Relaxed structures: Ti7Al

One point defect at a time was put into Ti7Al: Al vacancy; Ti vacancy (next to 12 Ti). The perfect cell has 32 atoms. Its lattice was held, and the atoms relaxed.

Ti7Al (Fm-3m), relaxed in r2SCAN (our DFT code):
{"group": "Fm-3m", "cell": {"a": 8.165}, "sites": [["Al", "4b", 0, 0, 0.5], ["Ti", "4a", 0, 0, 0], ["Ti", "24d", 0, 0.25, 0.25]]}

Ti7Al (Fm-3m), relaxed in PBEsol (our DFT code):
{"group": "Fm-3m", "cell": {"a": 8.078}, "sites": [["Al", "4b", 0, 0, 0.5], ["Ti", "4a", 0, 0, 0], ["Ti", "24d", 0, 0.25, 0.25]]}

Ti7Al (Fm-3m), relaxed in BEEF-vdW (VASP):
{"group": "Fm-3m", "cell": {"a": 8.162}, "sites": [["Al", "4b", 0, 0, 0.5], ["Ti", "4a", 0, 0, 0], ["Ti", "24d", 0, 0.25, 0.25]]}

Ti7Al (Fm-3m), relaxed in LDA (CP2K):
{"group": "Fm-3m", "cell": {"a": 7.984}, "sites": [["Al", "4b", 0, 0, 0.5], ["Ti", "4a", 0, 0, 0], ["Ti", "24d", 0, 0.25, 0.25]]}

A neutral Al vacancy in Ti7Al (Fm-3m), 32-atom cell, relaxed in r2SCAN (our DFT code):
{"group": "Pm-3m", "cell": {"a": 8.165}, "sites": [["Al", "3d", 0, 0, 0.5], ["Ti", "1a", 0, 0, 0], ["Ti", "3c", 0, 0.5, 0.5], ["Ti", "12i", 0, 0.2515, 0.2515], ["Ti", "12j", 0.246, 0.246, 0.5]]}

A neutral Al vacancy in Ti7Al (Fm-3m), 32-atom cell, relaxed in PBEsol (our DFT code):
{"group": "Pm-3m", "cell": {"a": 8.078}, "sites": [["Al", "3d", 0, 0, 0.5], ["Ti", "1a", 0, 0, 0], ["Ti", "3c", 0, 0.5, 0.5], ["Ti", "12i", 0, 0.2517, 0.2517], ["Ti", "12j", 0.2474, 0.2474, 0.5]]}

A neutral Al vacancy in Ti7Al (Fm-3m), 32-atom cell, relaxed in BEEF-vdW (VASP):
{"group": "Pm-3m", "cell": {"a": 8.162}, "sites": [["Al", "3d", 0, 0, 0.5], ["Ti", "1a", 0, 0, 0], ["Ti", "3c", 0, 0.5, 0.5], ["Ti", "12i", 0, 0.2515, 0.2515], ["Ti", "12j", 0.2474, 0.2474, 0.5]]}

A neutral Al vacancy in Ti7Al (Fm-3m), 32-atom cell, relaxed in LDA (CP2K):
{"group": "Pm-3m", "cell": {"a": 7.984}, "sites": [["Al", "3d", 0, 0, 0.5], ["Ti", "1a", 0, 0, 0], ["Ti", "3c", 0, 0.5, 0.5], ["Ti", "12i", 0, 0.2518, 0.2518], ["Ti", "12j", 0.2477, 0.2477, 0.5]]}

A neutral Ti vacancy (next to 12 Ti) in Ti7Al (Fm-3m), 32-atom cell, relaxed in r2SCAN (our DFT code):
{"group": "Pm-3m", "cell": {"a": 8.165}, "sites": [["Al", "1b", 0.5, 0.5, 0.5], ["Al", "3d", 0, 0, 0.5], ["Ti", "3c", 0, 0.5, 0.5], ["Ti", "12i", 0, 0.2539, 0.2539], ["Ti", "12j", 0.2484, 0.2484, 0.5]]}

A neutral Ti vacancy (next to 12 Ti) in Ti7Al (Fm-3m), 32-atom cell, relaxed in PBEsol (our DFT code):
{"group": "Pm-3m", "cell": {"a": 8.078}, "sites": [["Al", "1b", 0.5, 0.5, 0.5], ["Al", "3d", 0, 0, 0.5], ["Ti", "3c", 0, 0.5, 0.5], ["Ti", "12i", 0, 0.2527, 0.2527], ["Ti", "12j", 0.249, 0.249, 0.5]]}

A neutral Ti vacancy (next to 12 Ti) in Ti7Al (Fm-3m), 32-atom cell, relaxed in BEEF-vdW (VASP):
{"group": "Pm-3m", "cell": {"a": 8.162}, "sites": [["Al", "1b", 0.5, 0.5, 0.5], ["Al", "3d", 0, 0, 0.5], ["Ti", "3c", 0, 0.5, 0.5], ["Ti", "12i", 0, 0.2525, 0.2525], ["Ti", "12j", 0.2491, 0.2491, 0.5]]}

A neutral Ti vacancy (next to 12 Ti) in Ti7Al (Fm-3m), 32-atom cell, relaxed in LDA (CP2K):
{"group": "Pm-3m", "cell": {"a": 7.984}, "sites": [["Al", "1b", 0.5, 0.5, 0.5], ["Al", "3d", 0, 0, 0.5], ["Ti", "3c", 0, 0.5, 0.5], ["Ti", "12i", 0, 0.2517, 0.2517], ["Ti", "12j", 0.2492, 0.2492, 0.5]]}
